Computed properties of MnCo5Al6 (Cmmm)

The starting structure is a calculated one from the Alexandria database (agm006134326).

Method
The DFT code relaxed the cell in PBEsol, with the DFT code's soft PAW datasets, plane waves to 420 eV, Gaussian smearing of 0.1 eV. A copy was also relaxed with the machine-learned potential PET-OMat-S and r2SCAN.

Computing times, on virtual CPUs of a shared AMD EPYC server
Method | k-points | One run
PBEsol | 9×9×6 | 2.3 min on 1 CPU
r2SCAN | 9×9×6 | 77 s on 2 CPUs
PET-OMat-S | n/a | under 1 s on 1 CPU
PBEsol+DMFT (w2dynamics) | 10×6×10 | not given
One run is the wall time to compute the 12-atom cell from scratch, at fixed geometry with those k-points, plus any analysis of its bands, orbitals and charges, which differs between methods. DMFT's k-points and times are for primitive cells, which can have fewer atoms, and one run covers its bands and all the iterations of its loop.

The formation energy's elemental references include antiferromagnetic fcc Mn. The density of states is a broadened average over interpolated bands, and can be 20% or more from the value at the Fermi level itself. Bulk MnCo5Al6 was computed with parallel spins. At its relaxed geometry under PBEsol, the lower of two antiparallel starts ends within 15 meV per magnetic atom, so the true order is left open.

Structure
data_MnCo5Al6
_symmetry_space_group_name_H-M 'Cmmm'
_symmetry_Int_Tables_number 65
_cell_length_a 3.991
_cell_length_b 11.999
_cell_length_c 5.721
_cell_angle_alpha 90
_cell_angle_beta 90
_cell_angle_gamma 90
loop_
_atom_site_label
_atom_site_fract_x
_atom_site_fract_y
_atom_site_fract_z
Al1 0 0.5 0.2553
Al2 0 0.1676 0.2511
Mn1 0 0 0
Co1 0 0 0.5
Co2 0 0.334 0
Co3 0 0.3321 0.5

Properties
Property | PBEsol | PET-OMat-S | r2SCAN
Formation energy (eV/atom) | −0.534 | −0.533 | n/a
Spin moment per atom (μB) | 0.09 | n/a | 0.46
Volume per atom (Å³) | 11.41 | 11.75 | n/a
Bulk modulus (GPa) | n/a | 169 | n/a
Density of states within 0.4 eV of E_F (states/eV per atom) | 0.58 | n/a | 0.42

It has no band gap in PBEsol, and the states at the Fermi level are mainly Co d and Mn d. The hybrid HSE06 in a DFT program has no result, as its electronic state failed the program's own checks. Dynamical mean-field theory (PBEsol+DMFT in w2dynamics; U = 7.3 eV and J = 0.88 eV on Co d; U = 6 eV and J = 0.76 eV on Mn d) describes the paramagnet at 600 K. Such results depend on U and J. The paramagnet is a metal whose quasiparticles are damped, so its mass enhancement is rough. It has a mass enhancement of 2.1 and unscreened d moments of up to 1.4 μB.

Stability
At 0 K, PET-OMat-S finds no imaginary vibration at the zone centre.